CaCrSiO5 (C2/c)

The starting structure is that of CaSnSiO5 (C2/c), with Sn replaced by Cr.

VASP relaxed the atoms and the lattice in PBE+U, with PBE PAW potentials (O, Si, Ca_pv, Cr_pv), a 520 eV cutoff, Gaussian smearing of 0.05 eV, U = 3.7 eV on Cr d and 5×5×4 k-points along the computed cell's own vectors. r2SCAN was run once at that geometry, with no U, from the same starting spins. Its potential for Cr has the 3p shell in the core. The spins are collinear and spin–orbit coupling is left out, so no moment has an orbital part. An atom's moment is the part within a sphere round it, so the atoms' moments needn't add up to the cell's. In a test, such moments on V to Ni lay typically 0.2 to 0.4 μB from measured ordered moments. In a test, a search of spin orders like the one below ended with antiparallel spins for three in four known antiferromagnets, and with parallel ones for seven in eight ferromagnets.

Computing times, on virtual CPUs of a shared Intel Xeon server
Method | k-points | Work | Runs | Total CPU time
PBE+U (VASP) | 5×5×4 | 1 cell of 16 atoms, relaxed | 4 | 52 min
r2SCAN (VASP) | 5×5×4 | 1 cell of 16 atoms, fixed geometry | 1 | 28 min
A total includes any relaxation, mostly from another method's geometry, and further runs for band edges, spin states, other properties or references, whose cells and meshes can differ.

The PBE+U formation energy is against the pure elements, each relaxed by the same method but with no U on Cr. It includes the fitted corrections of Wang et al. (2021) that the Materials Project uses: −0.687 eV for each O and −1.999 eV for each Cr. In a test on known compounds, such values lay typically 0.05 eV per atom from measured enthalpies, and over 0.18 in one case of ten. It doesn't show whether the crystal is stable against other compounds.

The crystal is monoclinic (C2/c). Its 16-atom cell in fractional coordinates:
a, b, c = 5.477, 5.477, 6.992 Å; α, β, γ = 104.4°, 104.4°, 105.83°
O 0.8143 0.3871 0.6125
O 0.6129 0.1857 0.8875
O 0.1857 0.6129 0.3875
O 0.3871 0.8143 0.1125
O 0.8739 0.7495 0.0925
O 0.2505 0.1261 0.4075
O 0.4349 0.5651 0.75
O 0.5651 0.4349 0.25
O 0.7495 0.8739 0.5925
O 0.1261 0.2505 0.9075
Si 0.1823 0.8177 0.25
Si 0.8177 0.1823 0.75
Ca 0.1709 0.8291 0.75
Ca 0.8291 0.1709 0.25
Cr 0.5 0.5 0.5
Cr 0.5 0.5 0

Spin moments in μB, in the same order of atoms:
PBE+U: −0.01 −0.01 −0.01 −0.01 −0.02 −0.02 −0.17 −0.17 −0.02 −0.02 0.00 0.00 0.01 0.01 2.20 2.20
r2SCAN: 0.00 0.00 0.00 0.00 0.01 0.01 −0.24 −0.24 0.01 0.01 0.01 0.01 0.00 0.00 2.18 2.18

Net spin moment of the 16-atom cell: PBE+U gives 4.00 μB, r2SCAN gives 4.00 μB
Formation energy: PBE+U gives −2.917 eV/atom
Volume: PBE+U gives 11.49 Å³ per atom

In PBE+U the state given has parallel spins, and a gap at the computed k-points. Its spins started with sizes of 4 μB on Cr. The crystal was first relaxed from a start with parallel spins, and one other pattern of signs was then tried at that geometry. The first state is the one given. The other had antiparallel spins that cancel, and lay 39 meV per atom of Cr above it. An order that wasn't tried may lie lower. The relaxation kept the symmetry of the atoms and their starting spins. Any distortions of under 0.02 Å were then averaged out.